Fe2PdNi (P4/mmm)

The starting structure is that of Ni (Fm-3m), with 1/2 of the Ni replaced by Fe and 1/4 of the Ni replaced by Pd in one ordered arrangement.

Structure relaxed by PBEsol in the program VASP. Relaxed separately: the machine-learned potential MACE-MPA-0.

Computing times, on virtual CPUs of a shared AMD EPYC server
Method | k-points | One run
PBEsol (VASP) | 10×10×10 | 2.9 min on 1 CPU
revTPSS (VASP) | 10×10×10 | 8.1 min on 2 CPUs
MACE-MPA-0 | n/a | under 1 s on 1 CPU
One run is the wall time to compute the 4-atom cell from scratch, at fixed geometry with those k-points, plus any analysis of its bands, orbitals and charges, which differs between methods.

The Fermi velocity is from interpolated bands, which at times puts it 10 to 20% too low. The density of states is a broadened average over interpolated bands, and can be 20% or more from the value at the Fermi level itself. Bulk Fe2PdNi was computed with parallel spins. At its relaxed geometry under PBEsol, the lower of two antiparallel starts ends about 85 meV per magnetic atom higher, and no other order was tried.

data_Fe2PdNi
_symmetry_space_group_name_H-M 'P4/mmm'
_symmetry_Int_Tables_number 123
_cell_length_a 3.615
_cell_length_b 3.615
_cell_length_c 3.677
_cell_angle_alpha 90
_cell_angle_beta 90
_cell_angle_gamma 90
loop_
_atom_site_label
_atom_site_fract_x
_atom_site_fract_y
_atom_site_fract_z
Fe1 0 0.5 0
Ni1 0.5 0.5 0.5
Pd1 0 0 0.5

Property | PBEsol | MACE-MPA-0
Formation energy (eV/atom) | −0.021 | −0.024
Spin moment per atom (μB) | 1.62 | n/a
Volume per atom (Å³) | 12.01 | 12.74
Bulk modulus (GPa) | n/a | 160
Density of states at E_F (states/eV per atom) | 0.62 | n/a
Mean Fermi velocity (10⁵ m/s) | 4.8 | n/a

It has no band gap in PBEsol. With 13×13×13 k-points in place of 10×10×10, PBEsol gives a mean Fermi velocity of 4.3 × 10⁵ m/s.

At 0 K, MACE-MPA-0 finds no imaginary vibration in a supercell of 32 atoms.